Tetragonal NaAgTlAlS4 from first principles

This crystal was derived from Ag2TlAlS4 (I-4) by replacing 50% of the Ag by Cu in an ordered pattern, then replacing Cu by Na.

The geometry is from HSE06 (VASP, 520 eV cutoff) under symmetry constraints. Values from r2SCAN (VASP) and the machine-learned potential PET-OMat-S follow a separate relaxation.

Computing times, on virtual CPUs of a shared Intel Xeon server
Method | k-points | One run
HSE06 (VASP) | 3×3×3 | 4.9 min on 4 CPUs
r2SCAN (VASP) | 6×6×6 | 4.6 min on 4 CPUs
mBJ (VASP) | 6×6×6 | 5.6 min on 1 CPU
LMBJ (VASP) | 6×6×6 | 6.1 min on 1 CPU
HSEsol (VASP) | 3×3×3 | 1.7 min on 6 CPUs
PET-OMat-S | n/a | under 1 s on 1 CPU
One run is the wall time to compute the 8-atom cell from scratch, at fixed geometry with those k-points, plus any analysis of its bands, orbitals and charges, which differs between methods. Semilocal runs correct the energies, forces and stresses of HSE06 (VASP) for a coarse k-mesh, and a single run's time leaves them out.

Spin-orbit coupling is left out of the properties listed below, though the crystal holds Tl. The formation energy's elemental references include the S8 molecule. The HSE06 k-mesh is coarse, which can put its gap about 0.05 eV off.

The crystal is tetragonal (I-4). Its primitive cell in JSON:
{"lattice_angstrom": [[-2.9858, 2.9858, 5.489], [2.9858, -2.9858, 5.489], [2.9858, 2.9858, -5.489]], "species": ["Al", "S", "S", "S", "S", "Na", "Ag", "Tl"], "fractional": [[0.75, 0.25, 0.5], [0.4015, 0.9257, 0.0491], [0.0743, 0.1234, 0.4758], [0.8766, 0.3524, 0.9509], [0.6476, 0.5985, 0.5242], [0.5, 0.5, 0.0], [0.25, 0.75, 0.5], [0.0, 0.0, 0.0]]}

At 0 K, PET-OMat-S finds no imaginary vibration in a supercell of 64 atoms.

Property | HSE06 | r2SCAN | PET-OMat-S
Band gap (eV) | 2.22 | 1.42 | n/a
Formation energy (eV/atom) | −0.750 | −0.803 | −0.665
Volume per atom (Å³) | 24.47 | 24.31 | 25.02
Bulk modulus (GPa) | n/a | n/a | 43

In HSE06 the gap is indirect; the conduction edge is mainly S s, S p and Tl s.